Crystal record: VPd7 (I4/mmm)

The starting structure is a calculated one from the Alexandria database (agm005548124).

Method
The geometry is from PBEsol (VASP, 500 eV cutoff) under symmetry constraints. Values from the machine-learned potential SevenNet-l3i5 and r2SCAN (VASP) follow a separate relaxation.

Computing times, on virtual CPUs of a shared Intel Xeon server
Method | k-points | One run
PBEsol (VASP) | 9×9×9 | not given
r2SCAN (VASP) | 9×9×9 | not given
OFR2 (VASP) | 9×9×9 | not given
SevenNet-l3i5 | n/a | under 1 s on 1 CPU
PBEsol+DMFT (w2dynamics) | 10×10×10 | 16 min on 16 CPUs
One run is the wall time to compute the 8-atom cell from scratch, at fixed geometry with those k-points, plus any analysis of its bands, orbitals and charges, which differs between methods. DMFT's k-points and times are for primitive cells, which can have fewer atoms, and one run covers its bands and all the iterations of its loop.

The density of states is a broadened average over interpolated bands, and can be 20% or more from the value at the Fermi level itself.

Structure
data_VPd7
_symmetry_space_group_name_H-M 'I4/mmm'
_symmetry_Int_Tables_number 139
_cell_length_a 3.869
_cell_length_b 3.869
_cell_length_c 15.249
_cell_angle_alpha 90
_cell_angle_beta 90
_cell_angle_gamma 90
loop_
_atom_site_label
_atom_site_fract_x
_atom_site_fract_y
_atom_site_fract_z
V1 0 0 0
Pd1 0 0 0.5
Pd2 0 0 0.2507
Pd3 0 0.5 0.1195

Properties
Formation energy (eV/atom): PBEsol gives −0.180, SevenNet-l3i5 gives −0.157, r2SCAN gives −0.176
Volume per atom (Å³): PBEsol gives 14.27, SevenNet-l3i5 gives 15.17, r2SCAN gives 14.67
Bulk modulus (GPa): SevenNet-l3i5 gives 160
Density of states at E_F (states/eV per atom): PBEsol gives 1.03, r2SCAN gives 0.90

It has no band gap in PBEsol, and the states at the Fermi level are mainly Pd d and V d. Dynamical mean-field theory (PBEsol+DMFT in w2dynamics; U = 5.1 eV and J = 0.7 eV on Pd d; U = 4.9 eV and J = 0.64 eV on V d) describes the paramagnet at 600 K. Such results depend on U and J. The paramagnet is a Fermi liquid. It has a mass enhancement of 1.3 and no large unscreened d moment.

Stability
At 0 K, SevenNet-l3i5 finds no imaginary vibration in a supercell of 32 atoms.